Relaxed structures: Zr2Ta3Si4

One point defect at a time was put into Zr2Ta3Si4: Si vacancy (next to 1 Si, 5 Ta and 3 Zr); Ta vacancy (14-fold site). The perfect cell has 36 atoms. Its lattice was held, and the atoms relaxed.

Zr2Ta3Si4 (P21/c), relaxed in r2SCAN+rVV10:
{"group": "P2_1/c", "cell": {"a": 6.842, "b": 6.836, "c": 6.685, "beta": 109.25}, "sites": [["Si", "4e", 0.0097, 0.1258, 0.6291], ["Si", "4e", 0.4239, 0.5348, 0.6433], ["Ta", "2a", 0, 0, 0], ["Ta", "4e", 0.2481, 0.6769, 0.2537], ["Zr", "4e", 0.3119, 0.1706, 0.4386]]}

A neutral Si vacancy (next to 1 Si, 5 Ta and 3 Zr) in Zr2Ta3Si4 (P21/c), 36-atom cell, relaxed in r2SCAN:
35
Lattice="4.6484 0 6.3248 -2.2073 6.8497 6.3252 -2.2073 -6.8497 6.3252" pbc="T T T"
Si -1.329 -0.866 4.003
Ta 0.034 1.216 4.764
Si 2.058 -0.233 5.425
Zr 0.04 -2.269 5.965
Zr 2.363 2.239 6.705
Si -2.424 4.291 7.145
Si 0.351 0.216 7.22
Ta -1.063 -4.668 7.931
Ta 2.404 -1.213 7.886
Ta -1.066 2.231 7.931
Si 0.927 -3.175 8.576
Si 0.986 3.662 8.578
Si 3.756 0.871 8.662
Zr -1.054 -1.183 9.08
Zr -1.044 5.68 9.11
Ta -3.298 -3.42 9.465
Ta 3.539 -3.438 9.5
Zr 1.296 -5.667 9.883
Zr 1.266 1.162 9.868
Si -3.522 -0.877 10.284
Si -0.734 -3.656 10.37
Si -0.734 3.193 10.401
Ta 1.294 -2.222 11.045
Ta 1.297 4.639 11.043
Ta -2.191 1.214 11.104
Si -0.148 -0.242 11.739
Si 2.663 2.572 11.821
Si 2.645 -4.199 11.935
Zr -2.135 -2.258 12.255
Ta 2.433 0.02 12.642
Zr 0.182 2.262 13.035
Si -1.791 0.232 13.581
Ta 0.261 -1.248 14.158
Si 1.571 0.848 14.986
Ta 0.237 -0.003 18.961

A neutral Si vacancy (next to 1 Si, 5 Ta and 3 Zr) in Zr2Ta3Si4 (P21/c), 36-atom cell, relaxed in PBEsol:
35
Lattice="4.6225 0 6.2861 -2.1996 6.8179 6.2898 -2.1996 -6.8179 6.2898" pbc="T T T"
Si -1.318 -0.868 3.984
Ta 0.033 1.21 4.736
Si 2.048 -0.231 5.387
Zr 0.04 -2.261 5.934
Zr 2.342 2.229 6.664
Si -2.408 4.276 7.11
Si 0.344 0.213 7.184
Ta 2.388 -1.209 7.838
Ta -1.062 -4.641 7.888
Ta -1.064 2.218 7.887
Si 0.924 -3.162 8.525
Si 0.977 3.644 8.521
Si 3.728 0.87 8.604
Zr -1.051 -1.178 9.028
Zr -1.039 5.656 9.061
Ta -3.284 -3.404 9.407
Ta 3.516 -3.423 9.443
Zr 1.284 -5.641 9.827
Zr 1.251 1.155 9.807
Si -3.503 -0.877 10.23
Si -0.736 -3.636 10.319
Si -0.738 3.181 10.347
Ta 1.281 -2.208 10.99
Ta -2.188 1.212 11.045
Ta 1.285 4.617 10.977
Si -0.154 -0.236 11.664
Si 2.638 2.553 11.744
Si 2.619 -4.181 11.863
Zr -2.129 -2.249 12.188
Ta 2.415 0.013 12.569
Zr 0.172 2.255 12.956
Si -1.789 0.231 13.511
Ta 0.26 -1.25 14.067
Si 1.547 0.849 14.895
Ta 0.228 -0.003 18.851

A neutral Si vacancy (next to 1 Si, 5 Ta and 3 Zr) in Zr2Ta3Si4 (P21/c), 36-atom cell, relaxed in r2SCAN+rVV10:
35
Lattice="4.6387 0 6.3109 -2.2033 6.8363 6.3117 -2.2033 -6.8363 6.3117" pbc="T T T"
Si -1.326 -0.864 3.994
Ta 0.034 1.214 4.753
Si 2.053 -0.232 5.413
Zr 0.039 -2.266 5.953
Zr 2.358 2.236 6.691
Si -2.418 4.283 7.13
Si 0.35 0.216 7.205
Ta -1.061 -4.658 7.914
Ta 2.398 -1.212 7.868
Ta -1.064 2.226 7.914
Si 0.926 -3.169 8.558
Si 3.747 0.869 8.643
Si 0.982 3.655 8.559
Zr -1.053 -1.181 9.058
Zr -1.042 5.67 9.091
Ta -3.29 -3.414 9.443
Ta 3.531 -3.432 9.479
Zr 1.262 1.158 9.846
Zr 1.293 -5.657 9.863
Si -0.732 -3.648 10.349
Si -3.515 -0.875 10.262
Si -0.733 3.187 10.38
Ta 1.291 -2.216 11.024
Ta 1.293 4.631 11.019
Ta -2.188 1.213 11.081
Si -0.15 -0.241 11.713
Si 2.656 2.566 11.794
Si 2.637 -4.19 11.91
Zr -2.132 -2.254 12.229
Ta 2.427 0.018 12.614
Zr 0.181 2.258 13.006
Si -1.787 0.231 13.553
Ta 0.263 -1.25 14.124
Si 1.565 0.847 14.953
Ta 0.236 -0.003 18.92

A neutral Ta vacancy (14-fold site) in Zr2Ta3Si4 (P21/c), 36-atom cell, relaxed in r2SCAN:
{"group": "P-1", "cell": {"a": 7.849, "b": 9.581, "c": 9.581, "alpha": 91.27, "beta": 113.3, "gamma": 113.3}, "sites": [["Si", "2i", 0.0062, 0.1297, 0.7524], ["Si", "2i", 0.0093, 0.7528, 0.6299], ["Si", "2i", 0.0104, 0.6235, 0.2432], ["Si", "2i", 0.0113, 0.2592, 0.1259], ["Si", "2i", 0.4209, 0.6238, 0.658], ["Si", "2i", 0.4227, 0.1589, 0.6249], ["Si", "2i", 0.424, 0.6577, 0.1234], ["Si", "2i", 0.4263, 0.1241, 0.1581], ["Ta", "1a", 0, 0, 0], ["Ta", "1b", 0, 0, 0.5], ["Ta", "1g", 0, 0.5, 0.5], ["Ta", "2i", 0.2454, 0.335, 0.6575], ["Ta", "2i", 0.2487, 0.1591, 0.3359], ["Ta", "2i", 0.2495, 0.66, 0.8377], ["Ta", "2i", 0.2527, 0.8394, 0.1587], ["Zr", "2i", 0.3056, 0.0232, 0.8495], ["Zr", "2i", 0.3094, 0.8512, 0.5217], ["Zr", "2i", 0.3125, 0.351, 0.0231], ["Zr", "2i", 0.3146, 0.5219, 0.355]]}

A neutral Ta vacancy (14-fold site) in Zr2Ta3Si4 (P21/c), 36-atom cell, relaxed in PBEsol:
{"group": "P-1", "cell": {"a": 7.803, "b": 9.533, "c": 9.533, "alpha": 91.31, "beta": 113.26, "gamma": 113.26}, "sites": [["Si", "2i", 0.0076, 0.1297, 0.753], ["Si", "2i", 0.0106, 0.7534, 0.6299], ["Si", "2i", 0.0115, 0.6227, 0.2425], ["Si", "2i", 0.0131, 0.261, 0.1253], ["Si", "2i", 0.421, 0.6236, 0.6574], ["Si", "2i", 0.4218, 0.6561, 0.1231], ["Si", "2i", 0.4225, 0.1582, 0.6242], ["Si", "2i", 0.4262, 0.1237, 0.1575], ["Ta", "1a", 0, 0, 0], ["Ta", "1b", 0, 0, 0.5], ["Ta", "1g", 0, 0.5, 0.5], ["Ta", "2i", 0.2458, 0.3354, 0.6578], ["Ta", "2i", 0.2486, 0.159, 0.3356], ["Ta", "2i", 0.2499, 0.6601, 0.8379], ["Ta", "2i", 0.2531, 0.8397, 0.1587], ["Zr", "2i", 0.3067, 0.0232, 0.85], ["Zr", "2i", 0.3096, 0.8511, 0.5213], ["Zr", "2i", 0.3139, 0.3511, 0.0227], ["Zr", "2i", 0.3154, 0.5218, 0.3555]]}

A neutral Ta vacancy (14-fold site) in Zr2Ta3Si4 (P21/c), 36-atom cell, relaxed in r2SCAN+rVV10:
{"group": "P-1", "cell": {"a": 7.832, "b": 9.562, "c": 9.562, "alpha": 91.28, "beta": 113.29, "gamma": 113.29}, "sites": [["Si", "2i", 0.0064, 0.1297, 0.7525], ["Si", "2i", 0.0095, 0.7529, 0.63], ["Si", "2i", 0.0107, 0.6234, 0.243], ["Si", "2i", 0.0117, 0.2598, 0.1258], ["Si", "2i", 0.421, 0.6238, 0.658], ["Si", "2i", 0.4227, 0.1589, 0.6248], ["Si", "2i", 0.4236, 0.6575, 0.1234], ["Si", "2i", 0.4265, 0.1241, 0.158], ["Ta", "1a", 0, 0, 0], ["Ta", "1b", 0, 0, 0.5], ["Ta", "1g", 0, 0.5, 0.5], ["Ta", "2i", 0.2454, 0.3351, 0.6575], ["Ta", "2i", 0.2487, 0.159, 0.3359], ["Ta", "2i", 0.2495, 0.6599, 0.8378], ["Ta", "2i", 0.2529, 0.8397, 0.1587], ["Zr", "2i", 0.3057, 0.0232, 0.8497], ["Zr", "2i", 0.3095, 0.8513, 0.5216], ["Zr", "2i", 0.3128, 0.3511, 0.0231], ["Zr", "2i", 0.3149, 0.5218, 0.3552]]}
